Relaxed structures: NbWS2Se2

Biaxial strain was applied to NbWS2Se2 in the (001) plane. Positive strain is tensile. Indices refer to the conventional cell of the ordered crystal (Pm). On the hexagonal axes of the simpler crystal in which S and Se aren't told apart, (001) is of the type {0001}. The atoms and the rest of the lattice relaxed, so that the only stress is the imposed one.

NbWS2Se2 (Pm), relaxed in r2SCAN+D3(BJ) (VASP):
{"group": "Pm", "cell": {"a": 5.733, "b": 3.306, "c": 12.639, "beta": 90.53}, "sites": [["Nb", "1a", 0.3512, 0, 0.753], ["Nb", "1b", 0.8278, 0.5, 0.7529], ["S", "1a", 0.3252, 0, 0.1324], ["S", "1a", 0.329, 0, 0.3728], ["S", "1a", 0.678, 0, 0.8762], ["S", "1b", 0.8305, 0.5, 0.3698], ["Se", "1a", 0.6705, 0, 0.613], ["Se", "1b", 0.1683, 0.5, 0.6201], ["Se", "1b", 0.174, 0.5, 0.8862], ["Se", "1b", 0.8243, 0.5, 0.1195], ["W", "1a", 0.657, 0, 0.2522], ["W", "1b", 0.1642, 0.5, 0.252]]}

NbWS2Se2 (Pm), relaxed in rev-vdW-DF2 (VASP):
{"group": "Pm", "cell": {"a": 5.717, "b": 3.304, "c": 12.65, "beta": 90.72}, "sites": [["Nb", "1a", 0.3442, 0, 0.7527], ["Nb", "1b", 0.8374, 0.5, 0.7531], ["S", "1a", 0.3229, 0, 0.1314], ["S", "1a", 0.3284, 0, 0.3742], ["S", "1a", 0.6782, 0, 0.8756], ["S", "1b", 0.83, 0.5, 0.3713], ["Se", "1a", 0.6706, 0, 0.6133], ["Se", "1b", 0.17, 0.5, 0.6161], ["Se", "1b", 0.1781, 0.5, 0.8899], ["Se", "1b", 0.8216, 0.5, 0.1179], ["W", "1a", 0.6559, 0, 0.2524], ["W", "1b", 0.1626, 0.5, 0.2522]]}

NbWS2Se2 (Pm), -0.8% biaxial strain in the (001) plane, relaxed in r2SCAN+D3(BJ) (VASP):
{"group": "Pm", "cell": {"a": 5.687, "b": 3.28, "c": 12.668, "beta": 90.53}, "sites": [["Nb", "1a", 0.3498, 0, 0.7528], ["Nb", "1b", 0.8287, 0.5, 0.7529], ["S", "1a", 0.3255, 0, 0.1321], ["S", "1a", 0.3292, 0, 0.3732], ["S", "1a", 0.6775, 0, 0.8763], ["S", "1b", 0.8308, 0.5, 0.3703], ["Se", "1a", 0.6701, 0, 0.6128], ["Se", "1b", 0.1683, 0.5, 0.6193], ["Se", "1b", 0.1741, 0.5, 0.8868], ["Se", "1b", 0.8245, 0.5, 0.1192], ["W", "1a", 0.6575, 0, 0.2522], ["W", "1b", 0.1642, 0.5, 0.252]]}

NbWS2Se2 (Pm), -0.8% biaxial strain in the (001) plane, relaxed in rev-vdW-DF2 (VASP):
{"group": "Pm", "cell": {"a": 5.671, "b": 3.278, "c": 12.692, "beta": 90.73}, "sites": [["Nb", "1a", 0.3429, 0, 0.7525], ["Nb", "1b", 0.8385, 0.5, 0.7532], ["S", "1a", 0.323, 0, 0.1311], ["S", "1a", 0.3287, 0, 0.3744], ["S", "1a", 0.6779, 0, 0.8757], ["S", "1b", 0.8301, 0.5, 0.3717], ["Se", "1a", 0.6704, 0, 0.6133], ["Se", "1b", 0.1699, 0.5, 0.6154], ["Se", "1b", 0.1783, 0.5, 0.8906], ["Se", "1b", 0.8216, 0.5, 0.1175], ["W", "1a", 0.6563, 0, 0.2524], ["W", "1b", 0.1624, 0.5, 0.2521]]}

NbWS2Se2 (Pm), +0.8% biaxial strain in the (001) plane, relaxed in r2SCAN+D3(BJ) (VASP):
{"group": "Pm", "cell": {"a": 5.779, "b": 3.332, "c": 12.601, "beta": 90.55}, "sites": [["Nb", "1a", 0.3513, 0, 0.753], ["Nb", "1b", 0.8272, 0.5, 0.7528], ["S", "1a", 0.3255, 0, 0.1327], ["S", "1a", 0.3292, 0, 0.3727], ["S", "1a", 0.6777, 0, 0.8758], ["S", "1b", 0.8309, 0.5, 0.3695], ["Se", "1a", 0.6703, 0, 0.6132], ["Se", "1b", 0.1679, 0.5, 0.6204], ["Se", "1b", 0.1736, 0.5, 0.8856], ["Se", "1b", 0.8245, 0.5, 0.12], ["W", "1a", 0.657, 0, 0.2523], ["W", "1b", 0.1648, 0.5, 0.2521]]}

NbWS2Se2 (Pm), +0.8% biaxial strain in the (001) plane, relaxed in rev-vdW-DF2 (VASP):
{"group": "Pm", "cell": {"a": 5.762, "b": 3.331, "c": 12.613, "beta": 90.7}, "sites": [["Nb", "1a", 0.3459, 0, 0.7528], ["Nb", "1b", 0.8353, 0.5, 0.753], ["S", "1a", 0.3233, 0, 0.1316], ["S", "1a", 0.3285, 0, 0.3739], ["S", "1a", 0.6781, 0, 0.8756], ["S", "1b", 0.8301, 0.5, 0.3708], ["Se", "1a", 0.6706, 0, 0.6132], ["Se", "1b", 0.1698, 0.5, 0.6171], ["Se", "1b", 0.1773, 0.5, 0.889], ["Se", "1b", 0.8221, 0.5, 0.1182], ["W", "1a", 0.6559, 0, 0.2524], ["W", "1b", 0.1631, 0.5, 0.2522]]}

NbWS2Se2 (Pm), +1.6% biaxial strain in the (001) plane, relaxed in r2SCAN+D3(BJ) (VASP):
{"group": "Pm", "cell": {"a": 5.825, "b": 3.359, "c": 12.569, "beta": 90.56}, "sites": [["Nb", "1a", 0.352, 0, 0.753], ["Nb", "1b", 0.8267, 0.5, 0.7528], ["S", "1a", 0.3255, 0, 0.133], ["S", "1a", 0.3292, 0, 0.3724], ["S", "1a", 0.6778, 0, 0.8755], ["S", "1b", 0.8309, 0.5, 0.3691], ["Se", "1a", 0.6704, 0, 0.6134], ["Se", "1b", 0.1678, 0.5, 0.621], ["Se", "1b", 0.1734, 0.5, 0.8851], ["Se", "1b", 0.8245, 0.5, 0.1204], ["W", "1a", 0.6568, 0, 0.2523], ["W", "1b", 0.165, 0.5, 0.2521]]}

NbWS2Se2 (Pm), +1.6% biaxial strain in the (001) plane, relaxed in rev-vdW-DF2 (VASP):
{"group": "Pm", "cell": {"a": 5.808, "b": 3.357, "c": 12.575, "beta": 90.67}, "sites": [["Nb", "1a", 0.3483, 0, 0.7529], ["Nb", "1b", 0.8321, 0.5, 0.7531], ["S", "1a", 0.3239, 0, 0.1318], ["S", "1a", 0.3286, 0, 0.3737], ["S", "1a", 0.6782, 0, 0.876], ["S", "1b", 0.8304, 0.5, 0.3704], ["Se", "1a", 0.6707, 0, 0.6129], ["Se", "1b", 0.1691, 0.5, 0.6182], ["Se", "1b", 0.1763, 0.5, 0.8879], ["Se", "1b", 0.8227, 0.5, 0.1186], ["W", "1a", 0.656, 0, 0.2524], ["W", "1b", 0.1638, 0.5, 0.2521]]}

NbWS2Se2 (Pm), +1.6% biaxial strain in the (001) plane, other dimensions held, relaxed in r2SCAN+D3(BJ) (VASP):
{"group": "Pm", "cell": {"a": 5.825, "b": 3.359, "c": 12.633, "beta": 90.56}, "sites": [["Nb", "1a", 0.3521, 0, 0.7529], ["Nb", "1b", 0.8268, 0.5, 0.7527], ["S", "1a", 0.3253, 0, 0.1337], ["S", "1a", 0.3291, 0, 0.372], ["S", "1a", 0.678, 0, 0.8748], ["S", "1b", 0.8307, 0.5, 0.3686], ["Se", "1a", 0.6705, 0, 0.6139], ["Se", "1b", 0.168, 0.5, 0.6215], ["Se", "1b", 0.1735, 0.5, 0.8844], ["Se", "1b", 0.8244, 0.5, 0.1211], ["W", "1a", 0.6566, 0, 0.2524], ["W", "1b", 0.1649, 0.5, 0.2522]]}

NbWS2Se2 (Pm), +1.6% biaxial strain in the (001) plane, other dimensions held, relaxed in rev-vdW-DF2 (VASP):
{"group": "Pm", "cell": {"a": 5.808, "b": 3.357, "c": 12.65, "beta": 90.74}, "sites": [["Nb", "1a", 0.3482, 0, 0.753], ["Nb", "1b", 0.8326, 0.5, 0.7531], ["S", "1a", 0.3233, 0, 0.1325], ["S", "1a", 0.3288, 0, 0.373], ["S", "1a", 0.6788, 0, 0.8752], ["S", "1b", 0.8304, 0.5, 0.3697], ["Se", "1a", 0.6704, 0, 0.6136], ["Se", "1b", 0.1691, 0.5, 0.6189], ["Se", "1b", 0.1768, 0.5, 0.8873], ["Se", "1b", 0.8223, 0.5, 0.1192], ["W", "1a", 0.6558, 0, 0.2523], ["W", "1b", 0.1636, 0.5, 0.2521]]}
